Computed properties of In2Al3N2As3 (R3m)

This crystal was derived from In2Al3P2As3 (R3m; itself made from AlAs by substitution) by replacing P by N.

We optimised the atoms and lattice with plane-wave r2SCAN in VASP, keeping the symmetry. For comparison we relaxed it with PBEsol (Quantum ESPRESSO) and the machine-learned potential MACE-MPA-0.

Computing times, on virtual CPUs of a shared Intel Xeon server
Method | k-points | One run
r2SCAN (VASP) | 8×8×8 | not given
PBEsol (Quantum ESPRESSO) | 8×8×8 | 3.5 min on 8 CPUs
MACE-MPA-0 | n/a | under 1 s on 1 CPU
One run is the wall time to compute the 10-atom cell from scratch, at fixed geometry with those k-points, plus any analysis of its bands, orbitals and charges, which differs between methods.

A machine-learned potential finds that this structure, once disturbed, distorts and gains at least 64 meV per atom. The density of states is a broadened average over interpolated bands, and can be 20% or more from the value at the Fermi level itself.

Formation energy (eV/atom): r2SCAN gives −0.338, PBEsol gives −0.199, MACE-MPA-0 gives −0.222
Volume per atom (Å³): r2SCAN gives 19.54, PBEsol gives 19.41, MACE-MPA-0 gives 20.11
Density of states at E_F (states/eV per atom): r2SCAN gives 0.08, PBEsol gives 0.09

It has no band gap in r2SCAN.

At 0 K, MACE-MPA-0 finds it unstable against strain.

data_In2Al3N2As3
_symmetry_space_group_name_H-M 'R3m'
_symmetry_Int_Tables_number 160
_cell_length_a 3.784
_cell_length_b 3.784
_cell_length_c 47.286
_cell_angle_alpha 90
_cell_angle_beta 90
_cell_angle_gamma 120
loop_
_atom_site_label
_atom_site_fract_x
_atom_site_fract_y
_atom_site_fract_z
Al1 0 0 0.9894
Al2 0 0 0.214
Al3 0 0 0.394
N1 0 0 0.6465
N2 0 0 0.2534
As1 0 0 0.8602
As2 0 0 0.4455
As3 0 0 0.0411
In1 0 0 0.6003
In2 0 0 0.8057